Cubic CoPd3Si8 from first principles

CoPd3Si8 was derived from NiSi2 (Fm-3m) by replacing 75% of the Ni by Pd in an ordered pattern, then replacing Ni by Co.

Method
The geometry is from r2SCAN (our DFT code, 500 eV cutoff) under symmetry constraints. Values from the hybrid HSE06 (our DFT code), PBEsol (our DFT code) and the machine-learned potential SevenNet-0 follow a separate relaxation.

Computing times, on virtual CPUs of a shared AMD EPYC server
Method | k-points | One run
r2SCAN (our DFT code) | 6×6×6 | 32 s on 1 CPU
PBEsol (our DFT code) | 6×6×6 | 21 s on 1 CPU
r2SCAN (our DFT code, second run) | 6×6×6 | 54 s on 1 CPU
MS-B86bl (VASP) | 6×6×6 | not given
HSE06 (our DFT code) | 6×6×6 | 47 s on 6 CPUs
SevenNet-0 | n/a | under 1 s on 1 CPU
One run is the wall time to compute the 12-atom cell from scratch, at fixed geometry with those k-points, plus any analysis of its bands, orbitals and charges, which differs between methods.

The properties listed below are for a state with no moment on Co. HSE06 tends to make a metal's bands too wide and its moments too large, so a GGA is often nearer to measurement. The density of states is a broadened average over interpolated bands, and can be 20% or more from the value at the Fermi level itself.

Structure
data_CoPd3Si8
_symmetry_space_group_name_H-M 'Pm-3m'
_symmetry_Int_Tables_number 221
_cell_length_a 5.635
_cell_length_b 5.635
_cell_length_c 5.635
_cell_angle_alpha 90
_cell_angle_beta 90
_cell_angle_gamma 90
loop_
_atom_site_label
_atom_site_fract_x
_atom_site_fract_y
_atom_site_fract_z
Si1 0.2612 0.2612 0.2612
Pd1 0 0 0.5
Co1 0.5 0.5 0.5

Properties
Formation energy (eV/atom): r2SCAN gives −0.230, HSE06 gives −0.271, PBEsol gives −0.371, SevenNet-0 gives −0.334
Volume per atom (Å³): r2SCAN gives 14.91, HSE06 gives 14.78, PBEsol gives 14.83, SevenNet-0 gives 15.55
Bulk modulus (GPa): HSE06 gives 155, PBEsol gives 153, SevenNet-0 gives 127
Density of states within 0.4 eV of E_F (states/eV per atom): r2SCAN gives 0.22, HSE06 gives 0.17, PBEsol gives 0.26
Highest phonon at Γ (cm⁻¹): r2SCAN gives 397, HSE06 gives 403, PBEsol gives 396, SevenNet-0 gives 363

It has no band gap in r2SCAN, and the states at the Fermi level are mainly Si p and Si s. It has none in HSE06 either.

Stability
At 0 K, r2SCAN finds no imaginary vibration at the zone centre.